Relaxed structures: Nb3Ru5B2

One point defect at a time was put into Nb3Ru5B2: B vacancy; Ru vacancy (4-fold site). The perfect cell has 40 atoms. Its lattice was held, and the atoms relaxed.

Nb3Ru5B2 (P4/mbm), relaxed in r2SCAN+rVV10:
{"group": "P4/mbm", "cell": {"a": 9.387, "c": 2.992}, "sites": [["B", "4g", 0.1214, 0.3786, 0], ["Nb", "2a", 0, 0, 0], ["Nb", "4g", 0.1762, 0.6762, 0], ["Ru", "2c", 0, 0.5, 0.5], ["Ru", "8j", 0.0711, 0.2183, 0.5]]}

A neutral B vacancy in Nb3Ru5B2 (P4/mbm), 40-atom cell, relaxed in r2SCAN:
{"group": "Amm2", "cell": {"a": 5.997, "b": 13.304, "c": 13.304}, "sites": [["B", "2a", 0, 0, 0.1175], ["B", "2b", 0.5, 0, 0.116], ["B", "2b", 0.5, 0, 0.8781], ["B", "4d", 0, 0.1216, 0.5004], ["B", "4e", 0.5, 0.1213, 0.5005], ["Nb", "2a", 0, 0, 0.3233], ["Nb", "2a", 0, 0, 0.6793], ["Nb", "2b", 0.5, 0, 0.3226], ["Nb", "2b", 0.5, 0, 0.6784], ["Nb", "4d", 0, 0.1727, 0.9994], ["Nb", "4d", 0, 0.2482, 0.7513], ["Nb", "4e", 0.5, 0.175, 0.0005], ["Nb", "4e", 0.5, 0.245, 0.7527], ["Ru", "4c", 0.2498, 0, 0.501], ["Ru", "4c", 0.2515, 0, 0.999], ["Ru", "8f", 0.2489, 0.1051, 0.8229], ["Ru", "8f", 0.2496, 0.1053, 0.1769], ["Ru", "8f", 0.2496, 0.1777, 0.6044], ["Ru", "8f", 0.2499, 0.1762, 0.395]]}

A neutral B vacancy in Nb3Ru5B2 (P4/mbm), 40-atom cell, relaxed in PBEsol:
{"group": "Amm2", "cell": {"a": 5.965, "b": 13.236, "c": 13.236}, "sites": [["B", "2a", 0, 0, 0.1178], ["B", "2b", 0.5, 0, 0.1159], ["B", "2b", 0.5, 0, 0.8779], ["B", "4d", 0, 0.1216, 0.5003], ["B", "4e", 0.5, 0.1215, 0.5004], ["Nb", "2a", 0, 0, 0.3232], ["Nb", "2a", 0, 0, 0.6793], ["Nb", "2b", 0.5, 0, 0.3227], ["Nb", "2b", 0.5, 0, 0.6786], ["Nb", "4d", 0, 0.1732, 0.9993], ["Nb", "4d", 0, 0.2484, 0.7511], ["Nb", "4e", 0.5, 0.1749, 0.0002], ["Nb", "4e", 0.5, 0.2449, 0.7527], ["Ru", "4c", 0.2498, 0, 0.501], ["Ru", "4c", 0.2503, 0, 0.9988], ["Ru", "8f", 0.2477, 0.1051, 0.8235], ["Ru", "8f", 0.2496, 0.1774, 0.6046], ["Ru", "8f", 0.2498, 0.1055, 0.1766], ["Ru", "8f", 0.2499, 0.1759, 0.3947]]}

A neutral B vacancy in Nb3Ru5B2 (P4/mbm), 40-atom cell, relaxed in r2SCAN+rVV10:
{"group": "Amm2", "cell": {"a": 5.984, "b": 13.276, "c": 13.276}, "sites": [["B", "2a", 0, 0, 0.1176], ["B", "2b", 0.5, 0, 0.116], ["B", "2b", 0.5, 0, 0.878], ["B", "4d", 0, 0.1216, 0.5004], ["B", "4e", 0.5, 0.1213, 0.5004], ["Nb", "2a", 0, 0, 0.3233], ["Nb", "2a", 0, 0, 0.6792], ["Nb", "2b", 0.5, 0, 0.3227], ["Nb", "2b", 0.5, 0, 0.6784], ["Nb", "4d", 0, 0.1728, 0.9993], ["Nb", "4d", 0, 0.2482, 0.7513], ["Nb", "4e", 0.5, 0.175, 0.0004], ["Nb", "4e", 0.5, 0.245, 0.7527], ["Ru", "4c", 0.2498, 0, 0.501], ["Ru", "4c", 0.2511, 0, 0.9989], ["Ru", "8f", 0.2485, 0.1051, 0.823], ["Ru", "8f", 0.2496, 0.1776, 0.6045], ["Ru", "8f", 0.2497, 0.1054, 0.1769], ["Ru", "8f", 0.2499, 0.1761, 0.3949]]}

A neutral Ru vacancy (4-fold site) in Nb3Ru5B2 (P4/mbm), 40-atom cell, relaxed in r2SCAN:
{"group": "Cmmm", "cell": {"a": 13.304, "b": 13.304, "c": 5.997}, "sites": [["B", "8n", 0, 0.1221, 0.2502], ["B", "8o", 0.1127, 0.5, 0.24], ["Nb", "8m", 0.25, 0.25, 0.2504], ["Nb", "8n", 0, 0.3317, 0.2447], ["Nb", "8o", 0.1779, 0, 0.2497], ["Ru", "2a", 0, 0, 0], ["Ru", "2c", 0, 0.5, 0.5], ["Ru", "2d", 0, 0, 0.5], ["Ru", "8p", 0.1054, 0.1769, 0], ["Ru", "8p", 0.1687, 0.3943, 0], ["Ru", "8q", 0.105, 0.1778, 0.5], ["Ru", "8q", 0.1766, 0.3952, 0.5]]}

A neutral Ru vacancy (4-fold site) in Nb3Ru5B2 (P4/mbm), 40-atom cell, relaxed in PBEsol:
{"group": "Cmmm", "cell": {"a": 13.236, "b": 13.236, "c": 5.965}, "sites": [["B", "8n", 0, 0.1221, 0.2501], ["B", "8o", 0.1115, 0.5, 0.2385], ["Nb", "8m", 0.25, 0.25, 0.2505], ["Nb", "8n", 0, 0.3313, 0.2449], ["Nb", "8o", 0.1782, 0, 0.2497], ["Ru", "2a", 0, 0, 0], ["Ru", "2c", 0, 0.5, 0.5], ["Ru", "2d", 0, 0, 0.5], ["Ru", "8p", 0.1055, 0.177, 0], ["Ru", "8p", 0.1692, 0.3944, 0], ["Ru", "8q", 0.1051, 0.1776, 0.5], ["Ru", "8q", 0.1762, 0.3952, 0.5]]}

A neutral Ru vacancy (4-fold site) in Nb3Ru5B2 (P4/mbm), 40-atom cell, relaxed in r2SCAN+rVV10:
{"group": "Cmmm", "cell": {"a": 13.276, "b": 13.276, "c": 5.984}, "sites": [["B", "8n", 0, 0.1221, 0.2502], ["B", "8o", 0.1123, 0.5, 0.2393], ["Nb", "8m", 0.25, 0.25, 0.2505], ["Nb", "8n", 0, 0.3315, 0.2448], ["Nb", "8o", 0.1779, 0, 0.2497], ["Ru", "2a", 0, 0, 0], ["Ru", "2c", 0, 0.5, 0.5], ["Ru", "2d", 0, 0, 0.5], ["Ru", "8p", 0.1055, 0.1769, 0], ["Ru", "8p", 0.1689, 0.3943, 0], ["Ru", "8q", 0.1051, 0.1778, 0.5], ["Ru", "8q", 0.1766, 0.3951, 0.5]]}
